Relaxed structures: MgSn2O5

The amount of Cl in MgSn2O5 was varied, by putting it in place of one O atom (site 5 of 5) in cells of 32 and 16 atoms. In each cell the atoms and the lattice relaxed.

MgSn2O5 (Cmc21), relaxed in r2SCAN+rVV10:
{"group": "Cmc2_1", "cell": {"a": 3.923, "b": 10.248, "c": 10.266}, "sites": [["Mg", "4a", 0, 0.1423, 0.0656], ["O", "4a", 0, 0.0423, 0.6167], ["O", "4a", 0, 0.0548, 0.8879], ["O", "4a", 0, 0.2425, 0.2579], ["O", "4a", 0, 0.2938, 0.5724], ["O", "4a", 0, 0.3176, 0.9129], ["Sn", "4a", 0, 0.1325, 0.44], ["Sn", "4a", 0, 0.1861, 0.7467]]}

Cl substituting for O (site 5 of 5) in MgSn2O5 (Cmc21), 5% Cl, relaxed in r2SCAN:
32
Lattice="-1.9674 5.2566 0.0735 5.8822 5.2488 0.0954 3.8962 -0.1612 -10.5825" pbc="T T T"
Mg 3.811 1.268 -9.962
O 5.86 1.834 -9.88
Mg 5.907 6.429 -9.869
O 7.787 7.273 -9.676
O 5.817 4.467 -9.378
O 1.869 4.638 -9.335
Sn 5.837 2.879 -8.144
Sn 1.927 3.261 -7.905
O 3.838 2.418 -7.822
O 5.896 7.675 -7.714
Cl 6.373 4.695 -6.516
O 1.906 4.668 -6.427
O 3.877 6.996 -6.256
O 1.942 2.064 -5.982
Sn 1.913 6.597 -5.791
Sn 5.815 6.955 -5.66
Mg 2.023 3.755 -4.554
O 4 3.03 -4.424
Mg 5.825 3.869 -4.151
O 5.801 8.439 -4.228
O 1.966 5.66 -3.976
O 5.722 5.807 -3.969
Sn 1.953 7.112 -2.576
O 1.953 2.624 -2.544
Sn 5.854 7.175 -2.491
O 3.898 7.931 -2.363
O 2.01 5.73 -1.137
O 5.837 5.727 -1.121
O -0.014 3.238 -0.856
O 3.902 3.214 -0.886
Sn 1.961 3.773 -0.654
Sn 3.878 9.051 -0.446

Cl substituting for O (site 5 of 5) in MgSn2O5 (Cmc21), 5% Cl, relaxed in PBEsol:
32
Lattice="-1.9785 5.2712 0.0627 5.913 5.2625 0.085 3.9164 -0.1409 -10.5556" pbc="T T T"
Mg 3.833 1.304 -9.932
O 5.883 1.869 -9.856
Mg 5.931 6.488 -9.834
O 7.831 7.316 -9.66
O 5.825 4.516 -9.349
O 1.87 4.678 -9.318
Sn 5.862 2.923 -8.119
Sn 1.933 3.284 -7.896
O 3.858 2.434 -7.809
O 5.921 7.681 -7.734
Cl 6.525 4.723 -6.512
O 1.928 4.691 -6.412
O 3.893 7.052 -6.249
O 1.948 2.094 -5.986
Sn 1.917 6.629 -5.792
Sn 5.845 6.965 -5.675
Mg 2.028 3.767 -4.544
O 4.014 3.045 -4.423
Mg 5.856 3.864 -4.169
O 5.832 8.456 -4.238
O 1.957 5.68 -3.976
O 5.738 5.809 -3.987
Sn 1.956 7.135 -2.576
O 1.959 2.646 -2.55
Sn 5.882 7.189 -2.505
O 3.914 7.957 -2.378
O 5.871 5.747 -1.124
O 2.023 5.753 -1.127
O -0.019 3.238 -0.859
O 3.918 3.213 -0.879
Sn 1.965 3.788 -0.655
Sn 3.895 9.076 -0.467

Cl substituting for O (site 5 of 5) in MgSn2O5 (Cmc21), 5% Cl, relaxed in r2SCAN+rVV10:
32
Lattice="-1.9655 5.2409 0.0648 5.8698 5.2306 0.0896 3.8851 -0.1466 -10.5364" pbc="T T T"
Mg 3.801 1.283 -9.915
O 5.84 1.844 -9.847
Mg 5.888 6.431 -9.813
O 7.77 7.262 -9.647
O 5.783 4.474 -9.33
O 1.851 4.643 -9.295
Sn 5.818 2.881 -8.108
Sn 1.917 3.255 -7.88
O 3.825 2.413 -7.794
O 5.877 7.634 -7.713
Cl 6.431 4.685 -6.499
O 1.903 4.656 -6.404
O 3.863 6.979 -6.239
O 1.932 2.065 -5.959
Sn 1.901 6.581 -5.775
Sn 5.798 6.925 -5.651
Mg 2.015 3.744 -4.534
O 3.991 3.026 -4.415
O 5.787 8.414 -4.222
Mg 5.814 3.854 -4.145
O 1.949 5.644 -3.96
O 5.692 5.783 -3.963
Sn 1.944 7.098 -2.569
O 1.947 2.625 -2.542
Sn 5.839 7.156 -2.491
O 3.886 7.91 -2.365
O 2.01 5.723 -1.128
O 5.83 5.715 -1.123
O -0.017 3.24 -0.859
O 3.891 3.216 -0.882
Sn 1.953 3.77 -0.653
Sn 3.867 9.028 -0.458

Cl substituting for O (site 5 of 5) in MgSn2O5 (Cmc21), 10% Cl, relaxed in r2SCAN:
16
Lattice="3.9241 0 0 1.9621 5.2664 0.2109 0 0.4034 11.1947" pbc="T T T"
Mg 3.924 1.176 0.384
O 1.962 1.926 0.713
O 1.962 4.55 1.156
Sn 1.962 3.076 2.536
O 3.924 2.846 3.24
Cl 1.962 5.252 4.315
Sn 3.924 2.132 5.291
O 1.962 2.524 5.396
Mg 1.962 4.178 6.753
O 3.924 0.872 6.923
O 3.924 3.592 6.86
Sn 3.924 2.189 8.428
O 1.962 2.921 8.658
O 3.924 0.693 9.767
O 3.924 3.42 10.285
Sn 1.962 4.011 10.538

Cl substituting for O (site 5 of 5) in MgSn2O5 (Cmc21), 10% Cl, relaxed in PBEsol:
16
Lattice="3.9386 0 0 1.9693 5.2896 0.1994 0 0.382 11.1619" pbc="T T T"
Mg 3.939 1.203 0.402
O 1.969 1.948 0.725
O 1.969 4.589 1.157
Sn 1.969 3.108 2.539
O 3.939 2.823 3.209
Cl 1.969 5.245 4.293
Sn 3.939 2.111 5.263
O 1.969 2.531 5.329
Mg 1.969 4.168 6.72
O 3.939 3.581 6.82
O 3.939 0.85 6.896
Sn 3.939 2.177 8.404
O 1.969 2.931 8.617
O 3.939 0.685 9.753
O 3.939 3.407 10.257
Sn 1.969 4.016 10.507

Cl substituting for O (site 5 of 5) in MgSn2O5 (Cmc21), 10% Cl, relaxed in r2SCAN+rVV10:
16
Lattice="3.9182 0 0 1.9591 5.2472 0.2097 0 0.4011 11.1497" pbc="T T T"
Mg 3.918 1.176 0.392
O 1.959 1.913 0.707
O 1.959 4.535 1.16
Sn 1.959 3.056 2.528
O 3.918 2.831 3.222
Cl 1.959 5.225 4.289
Sn 3.918 2.121 5.266
O 1.959 2.507 5.375
Mg 1.959 4.162 6.724
O 3.918 3.586 6.828
O 3.918 0.865 6.896
Sn 3.918 2.186 8.394
O 1.959 2.914 8.619
O 3.918 0.696 9.731
O 3.918 3.414 10.246
Sn 1.959 4 10.496
